Relaxed structures: C2H6Zn

Hydrostatic pressure was applied to C2H6Zn. The atoms and the lattice relaxed at each pressure.

C2H6Zn (P21/c), relaxed in HSE06+D3 (VASP):
{"group": "P2_1/c", "cell": {"a": 7.211, "b": 7.391, "c": 7.862, "beta": 121.07}, "sites": [["C", "4e", 0.058, 0.0744, 0.8075], ["C", "4e", 0.4476, 0.7048, 0.161], ["H", "4e", 0.0758, 0.1991, 0.8894], ["H", "4e", 0.0923, 0.1059, 0.6905], ["H", "4e", 0.1103, 0.5289, 0.764], ["H", "4e", 0.3554, 0.59, 0.1665], ["H", "4e", 0.4472, 0.1544, 0.3904], ["H", "4e", 0.4502, 0.2421, 0.6889], ["Zn", "4e", 0.2515, 0.6117, 0.4837]]}

C2H6Zn (P21/c), relaxed in r2SCAN+rVV10 (our DFT code):
{"group": "P2_1/c", "cell": {"a": 6.844, "b": 7.088, "c": 7.855, "beta": 119.88}, "sites": [["C", "4e", 0.0602, 0.1057, 0.8167], ["C", "4e", 0.4343, 0.706, 0.1565], ["H", "4e", 0.0744, 0.2351, 0.8981], ["H", "4e", 0.1068, 0.1403, 0.7058], ["H", "4e", 0.1163, 0.5608, 0.7606], ["H", "4e", 0.3246, 0.5922, 0.1535], ["H", "4e", 0.4517, 0.1468, 0.3894], ["H", "4e", 0.4649, 0.2439, 0.6925], ["Zn", "4e", 0.25, 0.5936, 0.4862]]}

C2H6Zn (P21/c), at 1 GPa, relaxed in HSE06+D3 (VASP):
{"group": "P2_1/c", "cell": {"a": 6.872, "b": 7.09, "c": 7.622, "beta": 119.54}, "sites": [["C", "4e", 0.0596, 0.0901, 0.8114], ["C", "4e", 0.4469, 0.6943, 0.1578], ["H", "4e", 0.0745, 0.2179, 0.8973], ["H", "4e", 0.1011, 0.1271, 0.6945], ["H", "4e", 0.114, 0.5418, 0.7634], ["H", "4e", 0.3453, 0.5751, 0.1559], ["H", "4e", 0.4389, 0.1428, 0.3923], ["H", "4e", 0.4538, 0.2449, 0.1877], ["Zn", "4e", 0.254, 0.6081, 0.4842]]}

C2H6Zn (P21/c), at 1 GPa, relaxed in rVV10 (our DFT code):
{"group": "P2_1/c", "cell": {"a": 6.786, "b": 7.209, "c": 7.408, "beta": 118.68}, "sites": [["C", "4e", 0.0498, 0.0817, 0.7976], ["C", "4e", 0.4658, 0.7035, 0.1537], ["H", "4e", 0.0731, 0.2124, 0.8818], ["H", "4e", 0.0747, 0.1095, 0.664], ["H", "4e", 0.1234, 0.5325, 0.7595], ["H", "4e", 0.3674, 0.591, 0.172], ["H", "4e", 0.4169, 0.2413, 0.6942], ["H", "4e", 0.4374, 0.144, 0.4156], ["Zn", "4e", 0.2598, 0.6064, 0.4763]]}

C2H6Zn (P21/c), at 1 GPa, relaxed in r2SCAN+D3(BJ) (our DFT code):
{"group": "P2_1/c", "cell": {"a": 6.656, "b": 6.99, "c": 7.527, "beta": 118.98}, "sites": [["C", "4e", 0.0522, 0.1029, 0.8067], ["C", "4e", 0.4473, 0.7063, 0.1576], ["H", "4e", 0.0687, 0.2364, 0.8881], ["H", "4e", 0.0907, 0.1342, 0.6842], ["H", "4e", 0.1262, 0.5548, 0.7632], ["H", "4e", 0.337, 0.5925, 0.1616], ["H", "4e", 0.4429, 0.1437, 0.3973], ["H", "4e", 0.4441, 0.2419, 0.6883], ["Zn", "4e", 0.2541, 0.5935, 0.4828]]}

C2H6Zn (P21/c), at 1 GPa, relaxed in r2SCAN+rVV10 (our DFT code):
{"group": "P2_1/c", "cell": {"a": 6.621, "b": 6.925, "c": 7.589, "beta": 118.72}, "sites": [["C", "4e", 0.0557, 0.1091, 0.8118], ["C", "4e", 0.4427, 0.7018, 0.1543], ["H", "4e", 0.0734, 0.2431, 0.8942], ["H", "4e", 0.097, 0.1416, 0.6917], ["H", "4e", 0.1244, 0.5625, 0.7591], ["H", "4e", 0.3294, 0.5861, 0.1526], ["H", "4e", 0.4419, 0.1406, 0.3961], ["H", "4e", 0.4538, 0.2477, 0.6914], ["Zn", "4e", 0.2537, 0.5931, 0.4829]]}

C2H6Zn (P21/c), at 2 GPa, relaxed in HSE06+D3 (VASP):
{"group": "P2_1/c", "cell": {"a": 6.699, "b": 7.079, "c": 7.302, "beta": 118.85}, "sites": [["C", "4e", 0.0476, 0.0829, 0.7964], ["C", "4e", 0.4624, 0.7004, 0.1588], ["H", "4e", 0.0681, 0.215, 0.881], ["H", "4e", 0.0782, 0.1121, 0.6652], ["H", "4e", 0.1281, 0.5337, 0.7677], ["H", "4e", 0.3635, 0.584, 0.1728], ["H", "4e", 0.4227, 0.2452, 0.6858], ["H", "4e", 0.4355, 0.1425, 0.4072], ["Zn", "4e", 0.2552, 0.6084, 0.4785]]}

C2H6Zn (P21/c), at 2 GPa, relaxed in rVV10 (our DFT code):
{"group": "P2_1/c", "cell": {"a": 6.637, "b": 7.071, "c": 7.262, "beta": 118.0}, "sites": [["C", "4e", 0.0476, 0.0894, 0.7957], ["C", "4e", 0.4672, 0.7027, 0.153], ["H", "4e", 0.0712, 0.2233, 0.88], ["H", "4e", 0.0721, 0.1165, 0.6585], ["H", "4e", 0.1281, 0.539, 0.7597], ["H", "4e", 0.364, 0.5886, 0.1692], ["H", "4e", 0.4148, 0.2431, 0.692], ["H", "4e", 0.4335, 0.1418, 0.4177], ["Zn", "4e", 0.2611, 0.6017, 0.4757]]}

C2H6Zn (P21/c), at 2 GPa, relaxed in r2SCAN+D3(BJ) (our DFT code):
{"group": "P2_1/c", "cell": {"a": 6.513, "b": 6.969, "c": 7.231, "beta": 118.08}, "sites": [["C", "4e", 0.044, 0.0929, 0.7971], ["C", "4e", 0.4629, 0.705, 0.1562], ["H", "4e", 0.0644, 0.2283, 0.8797], ["H", "4e", 0.0723, 0.121, 0.6623], ["H", "4e", 0.1351, 0.5428, 0.763], ["H", "4e", 0.3569, 0.5909, 0.1716], ["H", "4e", 0.4178, 0.2416, 0.6884], ["H", "4e", 0.4356, 0.1412, 0.4119], ["Zn", "4e", 0.2573, 0.599, 0.4779]]}

C2H6Zn (P21/c), at 2 GPa, relaxed in r2SCAN+rVV10 (our DFT code):
{"group": "P2_1/c", "cell": {"a": 6.487, "b": 6.945, "c": 7.261, "beta": 118.04}, "sites": [["C", "4e", 0.0447, 0.0973, 0.7987], ["C", "4e", 0.4604, 0.7051, 0.157], ["H", "4e", 0.0631, 0.2334, 0.8804], ["H", "4e", 0.0761, 0.1259, 0.6658], ["H", "4e", 0.1355, 0.5467, 0.7638], ["H", "4e", 0.3504, 0.5911, 0.1682], ["H", "4e", 0.4227, 0.2425, 0.6867], ["H", "4e", 0.4345, 0.141, 0.408], ["Zn", "4e", 0.2577, 0.5957, 0.4796]]}

C2H6Zn (P21/c), at 3 GPa, relaxed in HSE06+D3 (VASP):
{"group": "P2_1/c", "cell": {"a": 6.547, "b": 6.93, "c": 7.193, "beta": 118.06}, "sites": [["C", "4e", 0.0489, 0.0908, 0.7988], ["C", "4e", 0.4606, 0.695, 0.1597], ["H", "4e", 0.0671, 0.2248, 0.8848], ["H", "4e", 0.0846, 0.1225, 0.6683], ["H", "4e", 0.1297, 0.5402, 0.7682], ["H", "4e", 0.3566, 0.5749, 0.1665], ["H", "4e", 0.4284, 0.1391, 0.4026], ["H", "4e", 0.43, 0.2481, 0.1817], ["Zn", "4e", 0.2558, 0.6066, 0.4801]]}

C2H6Zn (P21/c), at 3 GPa, relaxed in rVV10 (our DFT code):
{"group": "P2_1/c", "cell": {"a": 6.544, "b": 7.054, "c": 7.077, "beta": 117.79}, "sites": [["C", "4e", 0.0441, 0.0842, 0.7909], ["C", "4e", 0.474, 0.7, 0.1556], ["H", "4e", 0.0666, 0.2181, 0.8772], ["H", "4e", 0.0687, 0.1119, 0.6501], ["H", "4e", 0.1331, 0.5322, 0.7652], ["H", "4e", 0.3724, 0.585, 0.1754], ["H", "4e", 0.4033, 0.2457, 0.6873], ["H", "4e", 0.4293, 0.1396, 0.4213], ["Zn", "4e", 0.2621, 0.6055, 0.4758]]}

C2H6Zn (P21/c), at 3 GPa, relaxed in r2SCAN+D3(BJ) (our DFT code):
{"group": "P2_1/c", "cell": {"a": 6.383, "b": 6.83, "c": 7.196, "beta": 117.66}, "sites": [["C", "4e", 0.0439, 0.1046, 0.7977], ["C", "4e", 0.4592, 0.7049, 0.1564], ["H", "4e", 0.0632, 0.2436, 0.8785], ["H", "4e", 0.0762, 0.1315, 0.6637], ["H", "4e", 0.1386, 0.5544, 0.764], ["H", "4e", 0.3446, 0.5903, 0.1647], ["H", "4e", 0.4252, 0.2432, 0.6858], ["H", "4e", 0.4326, 0.1387, 0.4071], ["Zn", "4e", 0.2582, 0.5916, 0.4788]]}

C2H6Zn (P21/c), at 3 GPa, relaxed in r2SCAN+rVV10 (our DFT code):
{"group": "P2_1/c", "cell": {"a": 6.373, "b": 6.813, "c": 7.224, "beta": 117.6}, "sites": [["C", "4e", 0.0459, 0.1069, 0.8004], ["C", "4e", 0.4569, 0.7025, 0.1566], ["H", "4e", 0.0647, 0.2459, 0.8818], ["H", "4e", 0.0808, 0.135, 0.6682], ["H", "4e", 0.1375, 0.5569, 0.7633], ["H", "4e", 0.3404, 0.5869, 0.161], ["H", "4e", 0.4307, 0.1376, 0.4036], ["H", "4e", 0.431, 0.246, 0.6849], ["Zn", "4e", 0.2583, 0.5916, 0.48]]}
